Relaxed structures: Pt4Ag5

Films of Pt4Ag5 were cut with (100) or (110) faces. Each has the bulk's composition, and bare surfaces. Indices refer to the conventional cell of the ordered crystal (I4/mmm). On the cubic axes of the simpler crystal in which Ag and Pt aren't told apart, (100) is of the type {110} and (110) is of the type {100}. The in-plane lattice was held at the bulk's, and all atoms relaxed.

The (100) surface of Pt4Ag5 (I4/mmm), 8.5 Å film, relaxed in r2SCAN:
18
Lattice="8.5786 0 0 0 3.9807 0 0 0 20.0863" pbc="T T F"
Ag 2.787 0 6.457
Ag 5.791 0 6.457
Pt 0 0 6.703
Ag 4.289 1.99 7.812
Pt 1.365 1.99 7.874
Pt 7.214 1.99 7.874
Ag 2.85 0 9.301
Ag 5.728 0 9.301
Pt 0 0 9.362
Pt 4.289 1.99 10.724
Ag 1.439 1.99 10.785
Ag 7.14 1.99 10.785
Pt 2.924 0 12.212
Pt 5.654 0 12.212
Ag 0 0 12.274
Pt 4.289 1.99 13.384
Ag 1.502 1.99 13.629
Ag 7.077 1.99 13.629

The (100) surface of Pt4Ag5 (I4/mmm), 8.5 Å film, relaxed in PBEsol:
18
Lattice="8.495 0 0 0 3.9452 0 0 0 20.0863" pbc="T T F"
Ag 2.769 0 6.495
Ag 5.726 0 6.495
Pt 0 0 6.716
Ag 4.248 1.973 7.839
Pt 1.355 1.973 7.898
Pt 7.14 1.973 7.898
Ag 2.824 0 9.308
Ag 5.671 0 9.308
Pt 0 0 9.364
Pt 4.248 1.973 10.722
Ag 1.423 1.973 10.778
Ag 7.072 1.973 10.778
Ag 0 0 12.247
Pt 2.892 0 12.188
Pt 5.603 0 12.188
Pt 4.248 1.973 13.37
Ag 1.478 1.973 13.591
Ag 7.017 1.973 13.591

The (110) surface of Pt4Ag5 (I4/mmm), 12.0 Å film, relaxed in r2SCAN:
18
Lattice="3.9807 0 0 -1.9903 6.066 0 0 0 23.0922" pbc="T T F"
Ag 0 0 6.336
Pt 1.99 2.114 6.541
Pt 0 3.952 6.541
Ag 1.99 0 8.452
Ag 0 2 8.532
Ag 1.99 4.066 8.532
Ag 0 0 10.537
Pt 1.99 2.059 10.589
Pt 0 4.007 10.589
Pt 0 2.059 12.504
Pt 1.99 4.007 12.504
Ag 1.99 0 12.555
Ag 0 0 14.64
Ag 1.99 2 14.56
Ag 0 4.066 14.56
Pt 0 2.114 16.551
Pt 1.99 3.952 16.551
Ag 1.99 0 16.756

The (110) surface of Pt4Ag5 (I4/mmm), 12.0 Å film, relaxed in PBEsol:
18
Lattice="3.9452 0 0 -1.9726 6.0069 0 0 0 23.0922" pbc="T T F"
Ag 0 0 6.401
Pt 1.973 2.084 6.591
Pt 0 3.923 6.591
Ag 1.973 0 8.488
Ag 0 1.981 8.558
Ag 1.973 4.026 8.558
Ag 0 0 10.546
Pt 1.973 2.034 10.591
Pt 0 3.973 10.591
Ag 1.973 0 12.546
Pt 0 2.034 12.501
Pt 1.973 3.973 12.501
Ag 1.973 1.981 14.534
Ag 0 4.026 14.534
Ag 0 0 14.604
Pt 0 2.084 16.501
Pt 1.973 3.923 16.501
Ag 1.973 0 16.691
